Orthorhombic SrCa2O3 from first principles

SrCa2O3 was modelled from SrZn2O3 (Immm) by replacing Zn by Ca.

Structure relaxed by r2SCAN in our DFT code. Also run on that structure: the hybrid HSE06 (our DFT code). Relaxed separately: PBEsol (our DFT code).

Computing times, on virtual CPUs of a shared AMD EPYC server
Method | k-points | One run
r2SCAN (our DFT code) | 8×8×8 | 54 s on 1 CPU
PBEsol (our DFT code) | 8×8×8 | 32 s on 1 CPU
r2SCAN+D4 (our DFT code) | 8×8×8 | 27 s on 1 CPU
LMBJ (VASP) | 8×8×8 | not given
HSE06 (our DFT code) | 4×4×4 | 24 s on 1 CPU
DD-RSH-CAM (our DFT code) | 4×4×4 | 42 s on 1 CPU
RPA@r2SCAN (VASP) | n/a | not given
One run is the wall time to compute the 6-atom cell from scratch, at fixed geometry with those k-points, plus any analysis of its bands, orbitals and charges, which differs between methods. One run of DD-RSH-CAM (our DFT code) leaves out the run for its permittivity. The RPA's time for a cell covers about twenty starts of its program, on the primitive cell and several k-meshes, which count as one run.

A machine-learned potential finds that this structure, once disturbed, distorts and gains at least 161 meV per atom.

data_SrCa2O3
_symmetry_space_group_name_H-M 'Immm'
_symmetry_Int_Tables_number 71
_cell_length_a 3.482
_cell_length_b 4.634
_cell_length_c 11.756
_cell_angle_alpha 90
_cell_angle_beta 90
_cell_angle_gamma 90
loop_
_atom_site_label
_atom_site_fract_x
_atom_site_fract_y
_atom_site_fract_z
O1 0 0 0.5
O2 0.5 0 0.1831
Ca1 0 0 0.3134
Sr1 0 0 0

Sr has 8 O at 2.77 to 2.90 Å; Ca has 5 O at 2.19 to 2.32 Å.

Property | r2SCAN | HSE06 | PBEsol
Band gap (eV) | 3.38 | 4.17 | 2.83
Formation energy (eV/atom) | −2.928 | n/a | −2.765
Volume per atom (Å³) | 15.81 | n/a | 15.51
Bulk modulus (GPa) | n/a | n/a | 88
Harmonic-mean electron mass (m_e) | 0.411 | n/a | 0.381
Harmonic-mean hole mass (m_e) | 1.25 | n/a | 1.18

In r2SCAN the gap is direct; the valence edge is mainly O p; the conduction edge is mainly Ca s, Sr s and O s. LMBJ in the program VASP disagrees on the harmonic-mean electron mass, giving 0.796 m_e. The hybrid DD-RSH-CAM in our DFT code disagrees on the band gap, giving 5.56 eV. The cohesive energies that follow leave out zero-point motion and spin-orbit coupling. Auxiliary-field quantum Monte Carlo (AFQMC, in our DFT code with VASP) gives a cohesive energy of 5.18 ± 0.09 eV/atom at the r2SCAN geometry, while PBEsol gives 5.47, r2SCAN gives 5.34, Hartree-Fock gives 3.35 and the RPA on Hartree-Fock's orbitals gives 4.85.

At 0 K, r2SCAN finds it unstable, with imaginary vibration at the zone centre (down to 191i cm⁻¹). The RPA's numerical error is about 5 meV per atom in a crystal with a clear gap and 15 in one without, or at times three times that, so it doesn't resolve smaller differences. In RPA@r2SCAN (VASP), at the r2SCAN geometry, this crystal's formation energy from the elements is −2.934 eV/atom.